Magnetic moments of CsNaVO3 (Cmcm)

The starting structure is that of CsNaTiO3 (Cmcm), with Ti replaced by V.

VASP relaxed the atoms and the lattice in PBE+U, with PBE PAW potentials (O, Na_pv, V_pv, Cs_sv), a 520 eV cutoff, Gaussian smearing of 0.05 eV, U = 3.25 eV on V d and 4×4×4 k-points along the computed cell's own vectors. r2SCAN was run once at that geometry, with no U, from the same starting spins. The spins are collinear and spin–orbit coupling is left out, so no moment has an orbital part. An atom's moment is the part within a sphere round it, so the atoms' moments needn't add up to the cell's. In a test, such moments on V to Ni lay typically 0.2 to 0.4 μB from measured ordered moments. In a test, a search of spin orders like the one below ended with antiparallel spins for three in four known antiferromagnets, and with parallel ones for seven in eight ferromagnets.

Computing times, on virtual CPUs of a shared Intel Xeon server
Method | k-points | Work | Runs | Total CPU time
PBE+U (VASP) | 4×4×4 | 1 cell of 12 atoms, relaxed | 7 | 2.1 h
r2SCAN (VASP) | 4×4×4 | 1 cell of 12 atoms, fixed geometry | 1 | 18 min
A total includes any relaxation, mostly from another method's geometry, and further runs for band edges, spin states, other properties or references, whose cells and meshes can differ.

The PBE+U formation energy is against the pure elements, each relaxed by the same method but with no U on V. It includes the fitted corrections of Wang et al. (2021) that the Materials Project uses: −0.687 eV for each O and −1.700 eV for each V. In a test on known compounds, such values lay typically 0.05 eV per atom from measured enthalpies, and over 0.18 in one case of ten. It doesn't show whether the crystal is stable against other compounds.

Property | Method and value
Net spin moment of the 12-atom cell | PBE+U gives 2.00 μB, r2SCAN gives 2.00 μB
Formation energy | PBE+U gives −2.261 eV/atom
Volume | PBE+U gives 16.40 Å³ per atom

In PBE+U the state given has parallel spins, and a gap at the computed k-points. Its spins started with sizes of 3 μB on V. The crystal was first relaxed from a start with parallel spins, and two other patterns of signs were then tried at that geometry. The first state is the one given. The nearest other had antiparallel spins that cancel, and lay within 1 meV per atom of V of it, above or below. So small a difference leaves the true order open. The relaxation kept the symmetry of the atoms and their starting spins. Any distortions of under 0.02 Å were then averaged out.

The crystal is orthorhombic (Cmcm). Its 12-atom cell in extended XYZ format, in Å:
12
Lattice="3.0264 -5.7373 0 3.0264 5.7373 0 0 0 5.6682" pbc="T T T"
O 3.026 -3.406 4.251
O 1.258 0 2.834
O 4.795 0 0
O 1.258 0 0
O 4.795 0 2.834
O 3.026 3.406 1.417
Na 3.026 -0.767 4.251
Na 3.026 0.767 1.417
V 3.026 -5.146 4.251
V 3.026 5.146 1.417
Cs 3.026 -2.694 1.417
Cs 3.026 2.694 4.251

Spin moments in μB, in the same order of atoms:
PBE+U: −0.06 −0.02 −0.02 −0.02 −0.02 −0.06 0.00 0.00 1.07 1.07 0.00 0.00
r2SCAN: −0.07 −0.02 −0.02 −0.02 −0.02 −0.07 0.00 0.00 1.05 1.05 0.00 0.00